Relaxed structures: AgInS2

In AgInS2, one In atom in 10 was replaced by Nb, Pd or Hf. All runs used one cell of 40 atoms, in which the atoms and the lattice relaxed.

Nb substituting for In in AgInS2 (I-42d), 1 in 10, spin-polarized, relaxed in r2SCAN:
{"group": "I-4", "cell": {"a": 13.144, "c": 11.358}, "sites": [["Ag", "2b", 0, 0, 0.5], ["Ag", "2c", 0, 0.5, 0.25], ["Ag", "8g", 0.0961, 0.6976, 0.9961], ["Ag", "8g", 0.0988, 0.2001, 0.7528], ["In", "2a", 0, 0, 0], ["In", "8g", 0.0998, 0.2002, 0.2499], ["In", "8g", 0.1009, 0.7013, 0.4988], ["Nb", "2d", 0, 0.5, 0.75], ["S", "8g", 0.0458, 0.8509, 0.1233], ["S", "8g", 0.0479, 0.3453, 0.3753], ["S", "8g", 0.0538, 0.3596, 0.8709], ["S", "8g", 0.0542, 0.8481, 0.6257], ["S", "8g", 0.2465, 0.2511, 0.1258]]}

Nb substituting for In in AgInS2 (I-42d), 1 in 10, spin-polarized, relaxed in PBEsol:
{"group": "I-4", "cell": {"a": 12.92, "c": 11.384}, "sites": [["Ag", "2b", 0, 0, 0.5], ["Ag", "2c", 0, 0.5, 0.25], ["Ag", "8g", 0.0958, 0.6973, 0.9954], ["Ag", "8g", 0.0986, 0.2002, 0.7524], ["In", "2a", 0, 0, 0], ["In", "8g", 0.0991, 0.2003, 0.25], ["In", "8g", 0.1011, 0.7016, 0.4987], ["Nb", "2d", 0, 0.5, 0.75], ["S", "8g", 0.0494, 0.3486, 0.3756], ["S", "8g", 0.0494, 0.8491, 0.1227], ["S", "8g", 0.0513, 0.8498, 0.6259], ["S", "8g", 0.0515, 0.3589, 0.8689], ["S", "8g", 0.2492, 0.7507, 0.8736]]}

Pd substituting for In in AgInS2 (I-42d), 1 in 10, relaxed in r2SCAN:
{"group": "I-4", "cell": {"a": 13.034, "c": 11.428}, "sites": [["Ag", "2b", 0, 0, 0.5], ["Ag", "2c", 0, 0.5, 0.25], ["Ag", "8g", 0.0939, 0.7018, 0.9976], ["Ag", "8g", 0.098, 0.2099, 0.7572], ["In", "2a", 0, 0, 0], ["In", "8g", 0.1001, 0.6978, 0.4993], ["In", "8g", 0.1005, 0.1984, 0.2507], ["Pd", "2d", 0, 0.5, 0.75], ["S", "8g", 0.0486, 0.8532, 0.1267], ["S", "8g", 0.0488, 0.3636, 0.8741], ["S", "8g", 0.0499, 0.3451, 0.3749], ["S", "8g", 0.0519, 0.8462, 0.6253], ["S", "8g", 0.2468, 0.2507, 0.1253]]}

Pd substituting for In in AgInS2 (I-42d), 1 in 10, relaxed in PBEsol:
{"group": "I-4", "cell": {"a": 12.857, "c": 11.369}, "sites": [["Ag", "2b", 0, 0, 0.5], ["Ag", "2c", 0, 0.5, 0.25], ["Ag", "8g", 0.0938, 0.7015, 0.996], ["Ag", "8g", 0.0983, 0.207, 0.7561], ["In", "2a", 0, 0, 0], ["In", "8g", 0.1002, 0.1994, 0.2514], ["In", "8g", 0.1011, 0.6968, 0.5008], ["Pd", "2d", 0, 0.5, 0.75], ["S", "8g", 0.0476, 0.3608, 0.8702], ["S", "8g", 0.0497, 0.8479, 0.6252], ["S", "8g", 0.0507, 0.8508, 0.1258], ["S", "8g", 0.051, 0.3488, 0.3764], ["S", "8g", 0.2495, 0.2497, 0.1257]]}

Hf substituting for In in AgInS2 (I-42d), 1 in 10, relaxed in r2SCAN:
{"group": "I-4", "cell": {"a": 13.168, "c": 11.431}, "sites": [["Ag", "2b", 0, 0, 0.5], ["Ag", "2c", 0, 0.5, 0.25], ["Ag", "8g", 0.0977, 0.6973, 0.9968], ["Ag", "8g", 0.1, 0.1976, 0.7501], ["Hf", "2d", 0, 0.5, 0.75], ["In", "2a", 0, 0, 0], ["In", "8g", 0.0984, 0.2013, 0.2493], ["In", "8g", 0.0998, 0.7054, 0.4979], ["S", "8g", 0.0464, 0.8502, 0.122], ["S", "8g", 0.0471, 0.3462, 0.376], ["S", "8g", 0.0544, 0.8495, 0.6273], ["S", "8g", 0.0549, 0.3602, 0.8702], ["S", "8g", 0.246, 0.2509, 0.1256]]}

Hf substituting for In in AgInS2 (I-42d), 1 in 10, relaxed in PBEsol:
{"group": "I-4", "cell": {"a": 12.955, "c": 11.42}, "sites": [["Ag", "2b", 0, 0, 0.5], ["Ag", "2c", 0, 0.5, 0.25], ["Ag", "8g", 0.0975, 0.6968, 0.9959], ["Ag", "8g", 0.0996, 0.1986, 0.751], ["Hf", "2d", 0, 0.5, 0.75], ["In", "2a", 0, 0, 0], ["In", "8g", 0.0978, 0.2014, 0.2493], ["In", "8g", 0.1, 0.7057, 0.498], ["S", "8g", 0.0484, 0.3492, 0.3761], ["S", "8g", 0.0498, 0.8486, 0.1217], ["S", "8g", 0.0515, 0.8511, 0.6275], ["S", "8g", 0.0537, 0.3576, 0.8704], ["S", "8g", 0.2488, 0.2494, 0.1261]]}
